Cubic Hg2Fe2OF6 from first principles

The starting structure is that of Hg2Ni2OF6 (Fd-3m), with Ni replaced by Fe.

VASP relaxed the atoms and the lattice in PBE+U, with PBE PAW potentials (O, F, Fe_pv, Hg), a 520 eV cutoff, Gaussian smearing of 0.05 eV, U = 5.3 eV on Fe d and 4×4×4 k-points along the computed cell's own vectors. r2SCAN was run once at that geometry, with no U, from the same starting spins. The spins are collinear and spin–orbit coupling is left out, so no moment has an orbital part. An atom's moment is the part within a sphere round it, so the atoms' moments needn't add up to the cell's. In a test, such moments on V to Ni lay typically 0.2 to 0.4 μB from measured ordered moments. In a test, a search of spin orders like the one below ended with antiparallel spins for three in four known antiferromagnets, and with parallel ones for seven in eight ferromagnets.

Computing times, on virtual CPUs of a shared server
Method | k-points | Work | Runs | Total CPU time
PBE+U (VASP) | 4×4×4 | 1 cell of 22 atoms, relaxed | 7 | 18 h
r2SCAN (VASP) | 4×4×4 | 1 cell of 22 atoms, fixed geometry | 1 | 2.2 h
A total includes any relaxation, mostly from another method's geometry, and further runs for band edges, spin states, other properties or references, whose cells and meshes can differ.

In a metal, r2SCAN tends to overstate moments. The PBE+U formation energy is against the pure elements, each relaxed by the same method but with no U on Fe. It includes the fitted corrections of Wang et al. (2021) that the Materials Project uses: −0.687 eV for each O, −0.462 eV for each F and −2.256 eV for each Fe. In a test on known compounds, such values lay typically 0.05 eV per atom from measured enthalpies, and over 0.18 in one case of ten. It doesn't show whether the crystal is stable against other compounds.

The crystal is cubic (Fd-3m). Its 22-atom cell in JSON:
{"lattice_angstrom": [[0.0, 5.3618, 5.3618], [5.3618, 0.0, 5.3618], [5.3618, 5.3618, 0.0]], "species": ["O", "O", "F", "F", "F", "F", "F", "F", "F", "F", "F", "F", "F", "F", "Fe", "Fe", "Fe", "Fe", "Hg", "Hg", "Hg", "Hg"], "fractional": [[0.25, 0.25, 0.25], [0.0, 0.0, 0.0], [0.7012, 0.2988, 0.7012], [0.9512, 0.9512, 0.5488], [0.5488, 0.5488, 0.9512], [0.9512, 0.5488, 0.9512], [0.9512, 0.5488, 0.5488], [0.5488, 0.9512, 0.9512], [0.2988, 0.7012, 0.7012], [0.2988, 0.2988, 0.7012], [0.7012, 0.7012, 0.2988], [0.7012, 0.2988, 0.2988], [0.5488, 0.9512, 0.5488], [0.2988, 0.7012, 0.2988], [0.125, 0.625, 0.625], [0.625, 0.125, 0.625], [0.625, 0.625, 0.125], [0.625, 0.625, 0.625], [0.125, 0.125, 0.625], [0.125, 0.125, 0.125], [0.625, 0.125, 0.125], [0.125, 0.625, 0.125]]}

Spin moments in μB, in the same order of atoms:
PBE+U: 0.00 0.00 0.00 0.05 −0.05 0.00 0.00 0.00 0.00 0.05 −0.05 0.00 0.00 0.00 3.84 3.84 −3.84 −3.84 0.00 0.00 0.00 0.00
r2SCAN: 0.00 0.00 0.00 0.08 −0.08 0.00 0.00 0.00 0.00 0.08 −0.08 0.00 0.00 0.00 3.89 3.89 −3.89 −3.89 0.00 0.00 0.00 0.00

Property | Method and value
Net spin moment of the 22-atom cell | PBE+U gives 0.00 μB, r2SCAN gives 0.00 μB
Formation energy | PBE+U gives −2.025 eV/atom
Volume | PBE+U gives 14.01 Å³ per atom

In PBE+U the state given has antiparallel spins that cancel, and no gap or one of under 0.1 eV. Its spins started with sizes of 5 μB on Fe. The crystal was first relaxed from a start with parallel spins, and two other patterns of signs were then tried at that geometry. The lower lay 14 meV per atom of Fe below the first state, so it was relaxed in its turn and is the one given. The first had parallel spins, with a net moment of 16.36 μB for this cell. An order that wasn't tried may lie lower. The relaxation kept the symmetry of the atoms and their starting spins. Any distortions of under 0.02 Å were then averaged out.